Relaxed structures: SrPdTe

Films of SrPdTe with (110) faces were cut to different thicknesses. Each has the bulk's composition, and bare surfaces. Indices refer to the conventional cell of the ordered crystal (I41md). The in-plane lattice was held at the bulk's, and all atoms relaxed.

SrPdTe (I41md), relaxed in HSE06:
{"group": "I4_1md", "cell": {"a": 4.482, "c": 16.262}, "sites": [["Pd", "4a", 0, 0, 0.5783], ["Sr", "4a", 0, 0, 0.0001], ["Te", "4a", 0, 0, 0.4153]]}

SrPdTe (I41md), relaxed in r2SCAN+rVV10:
{"group": "I4_1md", "cell": {"a": 4.452, "c": 16.214}, "sites": [["Pd", "4a", 0, 0, 0.5781], ["Sr", "4a", 0, 0, 0.0003], ["Te", "4a", 0, 0, 0.4153]]}

The (110) surface of SrPdTe (I41md), 4.7 Å film, relaxed in HSE06:
9
Lattice="8.7268 0.0065 0 -2.3066 5.9044 0 0 0 16.1354" pbc="T T F"
Te 4.575 3.434 6.202
Sr 2.217 5.891 6.695
Pd 2.321 2.259 6.807
Te 1.033 0.404 8.068
Sr 7.366 2.878 8.068
Pd 4.936 5.331 8.068
Pd 0.931 5.817 9.328
Sr 3.316 3.076 9.441
Te 5.692 0.577 9.933

The (110) surface of SrPdTe (I41md), 4.7 Å film, relaxed in PBEsol:
9
Lattice="8.6161 -0.0003 0 -2.2819 5.8411 0 0 0 16.1354" pbc="T T F"
Te 4.525 3.395 6.217
Sr 2.177 5.798 6.683
Pd 2.291 2.249 6.87
Te 0.998 0.39 8.068
Sr 7.296 2.85 8.068
Pd 4.862 5.266 8.068
Pd 0.927 5.741 9.265
Sr 3.249 3.054 9.453
Te 5.628 0.571 9.918

The (110) surface of SrPdTe (I41md), 4.7 Å film, relaxed in r2SCAN:
9
Lattice="8.729 0.0073 0 -2.3066 5.9045 0 0 0 16.1354" pbc="T T F"
Te 4.585 3.429 6.196
Sr 2.219 5.867 6.666
Pd 2.338 2.263 6.863
Te 1.013 0.396 8.068
Sr 7.387 2.886 8.068
Pd 4.913 5.322 8.068
Pd 0.946 5.825 9.272
Sr 3.302 3.095 9.47
Te 5.695 0.587 9.94

The (110) surface of SrPdTe (I41md), 4.7 Å film, relaxed in r2SCAN+rVV10:
9
Lattice="8.6968 0.0176 0 -2.2911 5.8647 0 0 0 16.1354" pbc="T T F"
Te 4.577 3.41 6.199
Sr 2.214 5.826 6.659
Pd 2.325 2.265 6.871
Te 1.01 0.394 8.068
Sr 7.368 2.879 8.068
Pd 4.903 5.295 8.068
Pd 0.954 5.776 9.264
Sr 3.286 3.082 9.477
Te 5.677 0.596 9.936

The (110) surface of SrPdTe (I41md), 9.4 Å film, relaxed in HSE06:
18
Lattice="8.7268 0.0065 0 -2.3066 5.9044 0 0 0 20.8384" pbc="T T F"
Te 4.575 3.51 6.246
Sr 4.45 0.016 6.705
Pd 2.303 2.437 6.802
Te 1.169 0.395 7.876
Sr 7.471 2.916 8.083
Pd 5.082 5.39 8.097
Pd 0.788 5.567 9.571
Te 5.625 0.533 9.749
Sr 3.229 2.998 9.65
Te 0.108 3.482 11.09
Sr 0.019 0.043 11.188
Pd 6.305 2.618 11.268
Pd 1.872 2.435 12.742
Sr 1.955 5.865 12.755
Te 4.379 3.351 12.963
Pd 5.513 5.392 14.037
Sr -1.066 2.965 14.133
Te 1.365 0.554 14.593

The (110) surface of SrPdTe (I41md), 9.4 Å film, relaxed in PBEsol:
18
Lattice="8.6161 -0.0003 0 -2.2819 5.8411 0 0 0 20.8384" pbc="T T F"
Te 4.531 3.474 6.285
Sr 2.091 5.813 6.752
Pd 2.269 2.446 6.871
Te 1.15 0.392 7.885
Sr 7.391 2.875 8.104
Pd 5.017 5.319 8.125
Pd 0.759 5.512 9.58
Sr 3.189 2.963 9.667
Te 5.556 0.52 9.763
Te 0.107 3.44 11.075
Sr 0.022 0.042 11.171
Pd 6.208 2.591 11.258
Pd 1.85 2.399 12.713
Sr 1.942 5.796 12.734
Te 4.317 3.313 12.953
Pd 5.436 5.366 13.967
Sr -1.076 2.893 14.087
Te 1.364 0.554 14.553

The (110) surface of SrPdTe (I41md), 9.4 Å film, relaxed in r2SCAN:
18
Lattice="8.729 0.0073 0 -2.3066 5.9045 0 0 0 20.8384" pbc="T T F"
Te 4.585 3.513 6.251
Sr 2.132 5.889 6.71
Pd 2.311 2.46 6.841
Te 1.164 0.388 7.845
Sr 7.486 2.91 8.074
Pd 5.081 5.389 8.115
Pd 0.78 5.584 9.562
Sr 3.234 3.001 9.662
Te 5.626 0.537 9.761
Te 0.108 3.486 11.078
Sr 0.023 0.045 11.176
Pd 6.298 2.635 11.276
Pd 1.869 2.433 12.724
Sr 1.968 5.858 12.764
Te 4.375 3.344 12.993
Pd 5.522 5.416 13.998
Sr -1.079 2.934 14.129
Te 1.374 0.558 14.588

The (110) surface of SrPdTe (I41md), 9.4 Å film, relaxed in r2SCAN+rVV10:
18
Lattice="8.6968 0.0176 0 -2.2911 5.8647 0 0 0 20.8384" pbc="T T F"
Te 4.58 3.489 6.27
Sr 2.128 5.851 6.721
Pd 2.295 2.466 6.864
Te 1.159 0.389 7.853
Sr 7.466 2.897 8.079
Pd 5.075 5.354 8.133
Pd 0.782 5.553 9.569
Sr 3.226 2.986 9.673
Te 5.604 0.538 9.766
Te 0.11 3.462 11.072
Sr 0.023 0.045 11.165
Pd 6.275 2.629 11.269
Pd 1.872 2.413 12.705
Sr 1.972 5.821 12.759
Te 4.362 3.33 12.985
Pd 5.498 5.407 13.975
Sr -1.075 2.91 14.118
Te 1.377 0.548 14.568

The (110) surface of SrPdTe (I41md), 14.1 Å film, relaxed in HSE06:
27
Lattice="8.7268 0.0065 0 -2.3066 5.9044 0 0 0 25.5415" pbc="T T F"
Te 4.582 3.454 6.199
Sr 2.156 5.877 6.662
Pd 2.304 2.386 6.758
Te 1.182 0.36 7.88
Sr 7.499 2.881 8.095
Pd 5.109 5.323 8.052
Sr 3.24 2.953 9.583
Pd 0.794 5.497 9.558
Te 5.634 0.479 9.682
Pd 6.415 2.505 11.2
Te 0.153 3.461 11.164
Sr -2.294 5.901 11.157
Pd 2.025 2.492 12.771
Te 4.502 3.46 12.771
Sr 2.037 5.9 12.771
Pd 5.261 5.459 14.342
Te 1.305 0.511 14.378
Sr -1.147 2.964 14.385
Te 5.62 0.515 15.86
Sr 3.231 2.978 15.959
Pd 0.85 5.353 15.984
Sr 8.62 0.013 17.446
Pd 6.211 2.502 17.489
Te -0.04 3.489 17.661
Pd 2.158 2.76 18.784
Sr 4.416 0.093 18.879
Te 4.556 3.519 19.342

The (110) surface of SrPdTe (I41md), 14.1 Å film, relaxed in PBEsol:
27
Lattice="8.6161 -0.0003 0 -2.2819 5.8411 0 0 0 25.5415" pbc="T T F"
Te 4.536 3.412 6.26
Sr 2.102 5.767 6.733
Pd 2.267 2.393 6.854
Te 1.162 0.357 7.923
Sr 7.418 2.84 8.142
Pd 5.047 5.245 8.102
Sr 3.205 2.914 9.628
Pd 0.769 5.44 9.59
Te 5.567 0.458 9.717
Pd 6.329 2.471 11.21
Te 0.154 3.425 11.177
Sr -2.27 5.837 11.179
Pd 1.995 2.462 12.771
Te 4.448 3.421 12.771
Sr 2.01 5.834 12.771
Pd 5.187 5.394 14.331
Te 1.294 0.507 14.365
Sr -1.134 2.932 14.363
Te 5.544 0.517 15.824
Sr 3.19 2.951 15.914
Pd 0.83 5.283 15.951
Sr 8.52 0.019 17.4
Pd 6.125 2.485 17.439
Te -0.044 3.446 17.619
Pd 2.148 2.698 18.688
Sr 4.314 0.105 18.809
Te 4.507 3.487 19.281

The (110) surface of SrPdTe (I41md), 14.1 Å film, relaxed in r2SCAN:
27
Lattice="8.729 0.0073 0 -2.3066 5.9045 0 0 0 25.5415" pbc="T T F"
Te 4.589 3.456 6.2
Sr 2.14 5.846 6.664
Pd 2.308 2.408 6.796
Te 1.176 0.355 7.86
Sr 7.51 2.878 8.09
Pd 5.108 5.317 8.066
Sr 3.245 2.955 9.593
Pd 0.783 5.508 9.552
Te 5.633 0.481 9.685
Pd 6.425 2.509 11.197
Te 0.161 3.463 11.16
Sr -2.295 5.9 11.158
Pd 2.031 2.495 12.771
Te 4.51 3.463 12.771
Sr 2.038 5.9 12.771
Pd 5.272 5.463 14.344
Te 1.312 0.515 14.382
Sr -1.148 2.964 14.384
Te 5.621 0.512 15.857
Sr 3.236 2.979 15.949
Pd 0.849 5.338 15.99
Sr 8.625 0.023 17.451
Pd 6.206 2.506 17.475
Te -0.048 3.489 17.682
Pd 2.176 2.746 18.746
Sr 4.383 0.105 18.877
Te 4.563 3.522 19.342

The (110) surface of SrPdTe (I41md), 14.1 Å film, relaxed in r2SCAN+rVV10:
27
Lattice="8.6968 0.0176 0 -2.2911 5.8647 0 0 0 25.5415" pbc="T T F"
Te 4.584 3.43 6.233
Sr 2.135 5.805 6.689
Pd 2.293 2.416 6.831
Te 1.171 0.36 7.886
Sr 7.489 2.866 8.11
Pd 5.104 5.281 8.098
Sr 3.235 2.939 9.619
Pd 0.787 5.48 9.574
Te 5.613 0.48 9.703
Pd 6.406 2.499 11.207
Te 0.162 3.442 11.168
Sr -2.28 5.86 11.17
Pd 2.027 2.482 12.771
Te 4.496 3.446 12.771
Sr 2.036 5.865 12.771
Pd 5.258 5.437 14.334
Te 1.307 0.512 14.373
Sr -1.141 2.943 14.372
Te 5.598 0.519 15.839
Sr 3.225 2.965 15.923
Pd 0.856 5.302 15.968
Sr 8.594 0.037 17.432
Pd 6.186 2.51 17.444
Te -0.041 3.462 17.656
Pd 2.178 2.71 18.71
Sr 4.359 0.112 18.853
Te 4.55 3.518 19.309

The (110) surface of SrPdTe (I41md), 18.8 Å film, relaxed in HSE06:
36
Lattice="8.7268 0.0065 0 -2.3066 5.9044 0 0 0 30.2446" pbc="T T F"
Te 4.573 3.478 6.178
Sr 2.145 5.9 6.641
Pd 2.294 2.411 6.733
Te 1.17 0.382 7.845
Pd 5.094 5.35 8.032
Sr 7.488 2.902 8.066
Pd 0.78 5.529 9.528
Sr 3.229 2.974 9.562
Te 5.621 0.5 9.667
Sr 0.002 0.017 11.124
Te 0.143 3.485 11.124
Pd 6.401 2.533 11.177
Pd 2.015 2.528 12.737
Sr 4.349 0.019 12.775
Te 4.494 3.476 12.765
Te 1.278 0.525 14.309
Sr -1.154 2.975 14.323
Pd 5.222 5.483 14.335
Te 5.642 0.528 15.936
Sr 3.209 2.978 15.922
Pd 0.859 5.48 15.91
Sr 8.712 0.023 17.47
Pd 6.378 2.531 17.508
Te 0.131 3.473 17.48
Sr 4.366 0.02 19.121
Pd 2.038 2.53 19.067
Te 4.506 3.489 19.12
Te 1.258 0.496 20.578
Sr -1.135 2.971 20.683
Pd 5.144 5.532 20.717
Sr 3.125 2.899 22.179
Pd 0.731 5.346 22.212
Te 5.533 0.385 22.399
Pd 6.658 2.414 23.511
Sr -2.219 5.896 23.603
Te 0.209 3.475 24.066

The (110) surface of SrPdTe (I41md), 18.8 Å film, relaxed in PBEsol:
36
Lattice="8.6161 -0.0003 0 -2.2819 5.8411 0 0 0 30.2446" pbc="T T F"
Te 4.528 3.438 6.268
Sr 2.091 5.791 6.737
Pd 2.258 2.42 6.856
Te 1.149 0.38 7.912
Sr 7.407 2.863 8.137
Pd 5.031 5.274 8.11
Sr 3.192 2.937 9.633
Pd 0.754 5.474 9.586
Te 5.553 0.481 9.729
Sr 0 0.018 11.168
Pd 6.311 2.503 11.212
Te 0.142 3.451 11.161
Sr 4.295 0.015 12.8
Pd 1.981 2.502 12.764
Te 4.439 3.433 12.796
Te 1.265 0.521 14.317
Sr -1.141 2.945 14.326
Pd 5.149 5.422 14.341
Te 5.573 0.521 15.928
Sr 3.167 2.945 15.918
Pd 0.841 5.422 15.903
Sr 8.603 0.015 17.444
Te 0.131 3.433 17.448
Pd 6.29 2.502 17.481
Pd 2.003 2.503 19.032
Sr 4.308 0.018 19.076
Te 4.45 3.451 19.083
Te 1.245 0.481 20.515
Sr -1.116 2.937 20.611
Pd 5.062 5.474 20.659
Sr 3.099 2.863 22.107
Pd 0.723 5.275 22.135
Te 5.457 0.38 22.333
Pd 6.566 2.42 23.388
Sr -2.217 5.791 23.508
Te 0.22 3.439 23.977

The (110) surface of SrPdTe (I41md), 18.8 Å film, relaxed in r2SCAN:
36
Lattice="8.729 0.0073 0 -2.3066 5.9045 0 0 0 30.2446" pbc="T T F"
Te 4.579 3.481 6.181
Sr 2.128 5.868 6.644
Pd 2.299 2.434 6.774
Te 1.163 0.376 7.824
Pd 5.093 5.345 8.047
Sr 7.499 2.898 8.06
Pd 0.768 5.54 9.521
Sr 3.233 2.977 9.574
Te 5.618 0.502 9.672
Sr 0 0.014 11.122
Te 0.149 3.486 11.118
Pd 6.408 2.539 11.176
Pd 2.018 2.533 12.737
Sr 4.35 0.017 12.779
Te 4.501 3.475 12.772
Te 1.283 0.525 14.305
Sr -1.154 2.973 14.318
Pd 5.228 5.488 14.336
Te 5.647 0.529 15.94
Sr 3.211 2.977 15.927
Pd 0.864 5.485 15.909
Sr 8.714 0.02 17.466
Pd 6.382 2.537 17.507
Te 0.136 3.472 17.473
Sr 4.364 0.017 19.123
Pd 2.044 2.536 19.069
Te 4.514 3.49 19.127
Te 1.254 0.499 20.573
Sr -1.132 2.973 20.671
Pd 5.133 5.544 20.723
Sr 3.135 2.895 22.185
Pd 0.728 5.341 22.197
Te 5.527 0.379 22.421
Pd 6.663 2.437 23.471
Sr -2.236 5.865 23.601
Te 0.215 3.477 24.064

The (110) surface of SrPdTe (I41md), 18.8 Å film, relaxed in r2SCAN+rVV10:
36
Lattice="8.6968 0.0176 0 -2.2911 5.8647 0 0 0 30.2446" pbc="T T F"
Te 4.577 3.454 6.23
Sr 2.124 5.827 6.684
Pd 2.285 2.441 6.824
Te 1.157 0.38 7.864
Sr 7.478 2.887 8.096
Pd 5.088 5.308 8.095
Sr 3.223 2.96 9.617
Pd 0.771 5.513 9.558
Te 5.598 0.5 9.706
Sr -0.002 0.014 11.15
Te 0.15 3.466 11.141
Pd 6.388 2.529 11.2
Sr 4.333 0.022 12.793
Pd 2.014 2.523 12.753
Te 4.488 3.457 12.788
Te 1.278 0.525 14.31
Sr -1.146 2.954 14.323
Pd 5.217 5.463 14.339
Te 5.626 0.533 15.934
Sr 3.202 2.963 15.922
Pd 0.869 5.454 15.905
Sr 8.681 0.03 17.451
Pd 6.362 2.532 17.492
Te 0.139 3.449 17.457
Pd 2.04 2.52 19.044
Sr 4.346 0.023 19.095
Te 4.499 3.475 19.104
Te 1.25 0.491 20.538
Sr -1.125 2.951 20.628
Pd 5.119 5.521 20.686
Sr 3.129 2.878 22.149
Pd 0.739 5.299 22.149
Te 5.506 0.389 22.381
Pd 6.633 2.449 23.42
Sr -2.225 5.818 23.561
Te 0.228 3.446 24.015
